Cubic Li6CuCl8 from first principles

This crystal was derived from Na6CdCl8 (Fm-3m) by replacing Na by Li, then replacing Cd by Cu.

How was it computed?
Structure relaxed by PBE in the program VASP. Relaxed separately: the machine-learned potential MACE-MPA-0.

Computing times, on virtual CPUs of a shared server
Method | k-points | One run
PBE (VASP) | 5×5×5 | 4 min on 2 CPUs
MACE-MPA-0 | n/a | under 1 s on 1 CPU
One run is the wall time to compute the 15-atom cell from scratch, at fixed geometry with those k-points, plus any analysis of its bands, orbitals and charges, which differs between methods.

The density of states is a broadened average over interpolated bands, and can be 20% or more from the value at the Fermi level itself. PBE often misses the gap of magnetic compounds like this one. The spins were started parallel, and another order may lie lower.

What does the calculation predict?
Property | Method and value
Formation energy (eV/atom) | PBE gives −1.564, MACE-MPA-0 gives −1.642
Spin moment per atom (μB) | PBE gives 0.07
Volume per atom (Å³) | PBE gives 18.07, MACE-MPA-0 gives 18.38
Bulk modulus (GPa) | MACE-MPA-0 gives 32
Density of states within 0.4 eV of E_F (states/eV per atom) | PBE gives 0.20

It has no band gap in PBE, and the states at the Fermi level are mainly Cu d and Cl p.

What is known of its stability?
At 0 K, MACE-MPA-0 finds no imaginary vibration at the zone centre.

Where are the atoms?
The crystal is cubic (Fm-3m). Its primitive cell in POSCAR format:
Li6CuCl8
1.0
0 5.1367 5.1367
5.1367 0 5.1367
5.1367 5.1367 0
Li Cl Cu
6 8 1
Direct
0.5 0.5 0
0 0.5 0
0.5 0 0
0 0.5 0.5
0.5 0 0.5
0 0 0.5
0.7608 0.2392 0.7608
0.25 0.25 0.25
0.75 0.75 0.75
0.2392 0.7608 0.2392
0.2392 0.7608 0.7608
0.7608 0.2392 0.2392
0.7608 0.7608 0.2392
0.2392 0.2392 0.7608
0 0 0